Relaxed structures: CaScZnGa

In CaScZnGa, every Sc atom was replaced by Ti or Zr. Each began in the structure of CaScZnGa, and the atoms and the lattice relaxed within its symmetry.

CaScZnGa (F-43m), relaxed in LDA (VASP):
{"group": "F-43m", "cell": {"a": 6.793}, "sites": [["Ca", "4a", 0, 0, 0], ["Ga", "4d", 0.25, 0.25, 0.75], ["Sc", "4b", 0, 0, 0.5], ["Zn", "4c", 0.25, 0.25, 0.25]]}

CaScZnGa (F-43m), relaxed in SCAN+rVV10 (VASP):
{"group": "F-43m", "cell": {"a": 6.923}, "sites": [["Ca", "4a", 0, 0, 0], ["Ga", "4d", 0.25, 0.25, 0.75], ["Sc", "4b", 0, 0, 0.5], ["Zn", "4c", 0.25, 0.25, 0.25]]}

CaScZnGa (F-43m), relaxed in TPSS (VASP):
{"group": "F-43m", "cell": {"a": 6.936}, "sites": [["Ca", "4a", 0, 0, 0], ["Ga", "4d", 0.25, 0.25, 0.75], ["Sc", "4b", 0, 0, 0.5], ["Zn", "4c", 0.25, 0.25, 0.25]]}

CaTiZnGa (F-43m), spin-polarized, relaxed in PBEsol (our DFT code):
{"group": "F-43m", "cell": {"a": 6.684}, "sites": [["Ca", "4a", 0, 0, 0], ["Ga", "4d", 0.25, 0.25, 0.75], ["Ti", "4b", 0, 0, 0.5], ["Zn", "4c", 0.25, 0.25, 0.25]]}

CaTiZnGa (F-43m), spin-polarized, relaxed in LDA (VASP) (doubtful):
{"group": "F-43m", "cell": {"a": 6.581}, "sites": [["Ca", "4a", 0, 0, 0], ["Ga", "4d", 0.25, 0.25, 0.75], ["Ti", "4b", 0, 0, 0.5], ["Zn", "4c", 0.25, 0.25, 0.25]]}

CaTiZnGa (F-43m), spin-polarized, relaxed in SCAN+rVV10 (VASP):
{"group": "F-43m", "cell": {"a": 6.741}, "sites": [["Ca", "4a", 0, 0, 0], ["Ga", "4d", 0.25, 0.25, 0.75], ["Ti", "4b", 0, 0, 0.5], ["Zn", "4c", 0.25, 0.25, 0.25]]}

CaTiZnGa (F-43m), spin-polarized, relaxed in TPSS (VASP):
{"group": "F-43m", "cell": {"a": 6.732}, "sites": [["Ca", "4a", 0, 0, 0], ["Ga", "4d", 0.25, 0.25, 0.75], ["Ti", "4b", 0, 0, 0.5], ["Zn", "4c", 0.25, 0.25, 0.25]]}

CaZrZnGa (F-43m), relaxed in PBEsol (our DFT code):
{"group": "F-43m", "cell": {"a": 6.842}, "sites": [["Ca", "4a", 0, 0, 0], ["Ga", "4d", 0.25, 0.25, 0.75], ["Zn", "4c", 0.25, 0.25, 0.25], ["Zr", "4b", 0, 0, 0.5]]}

CaZrZnGa (F-43m), relaxed in LDA (VASP):
{"group": "F-43m", "cell": {"a": 6.761}, "sites": [["Ca", "4a", 0, 0, 0], ["Ga", "4d", 0.25, 0.25, 0.75], ["Zn", "4c", 0.25, 0.25, 0.25], ["Zr", "4b", 0, 0, 0.5]]}

CaZrZnGa (F-43m), relaxed in SCAN+rVV10 (VASP):
{"group": "F-43m", "cell": {"a": 6.88}, "sites": [["Ca", "4a", 0, 0, 0], ["Ga", "4d", 0.25, 0.25, 0.75], ["Zn", "4c", 0.25, 0.25, 0.25], ["Zr", "4b", 0, 0, 0.5]]}

CaZrZnGa (F-43m), relaxed in TPSS (VASP):
{"group": "F-43m", "cell": {"a": 6.883}, "sites": [["Ca", "4a", 0, 0, 0], ["Ga", "4d", 0.25, 0.25, 0.75], ["Zn", "4c", 0.25, 0.25, 0.25], ["Zr", "4b", 0, 0, 0.5]]}

CaTiZnGa (F-43m), held on the lattice of CaScZnGa, spin-polarized, relaxed in r2SCAN (our DFT code):
{"group": "F-43m", "cell": {"a": 6.957}, "sites": [["Ca", "4a", 0, 0, 0], ["Ga", "4d", 0.25, 0.25, 0.75], ["Ti", "4b", 0, 0, 0.5], ["Zn", "4c", 0.25, 0.25, 0.25]]}

CaTiZnGa (F-43m), held on the lattice of CaScZnGa, spin-polarized, relaxed in PBEsol (our DFT code):
{"group": "F-43m", "cell": {"a": 6.891}, "sites": [["Ca", "4a", 0, 0, 0], ["Ga", "4d", 0.25, 0.25, 0.75], ["Ti", "4b", 0, 0, 0.5], ["Zn", "4c", 0.25, 0.25, 0.25]]}

CaTiZnGa (F-43m), held on the lattice of CaScZnGa, spin-polarized, relaxed in LDA (VASP) (doubtful):
{"group": "F-43m", "cell": {"a": 6.793}, "sites": [["Ca", "4a", 0, 0, 0], ["Ga", "4d", 0.25, 0.25, 0.75], ["Ti", "4b", 0, 0, 0.5], ["Zn", "4c", 0.25, 0.25, 0.25]]}

CaTiZnGa (F-43m), held on the lattice of CaScZnGa, spin-polarized, relaxed in SCAN+rVV10 (VASP):
{"group": "F-43m", "cell": {"a": 6.923}, "sites": [["Ca", "4a", 0, 0, 0], ["Ga", "4d", 0.25, 0.25, 0.75], ["Ti", "4b", 0, 0, 0.5], ["Zn", "4c", 0.25, 0.25, 0.25]]}

CaTiZnGa (F-43m), held on the lattice of CaScZnGa, spin-polarized, relaxed in TPSS (VASP):
{"group": "F-43m", "cell": {"a": 6.936}, "sites": [["Ca", "4a", 0, 0, 0], ["Ga", "4d", 0.25, 0.25, 0.75], ["Ti", "4b", 0, 0, 0.5], ["Zn", "4c", 0.25, 0.25, 0.25]]}
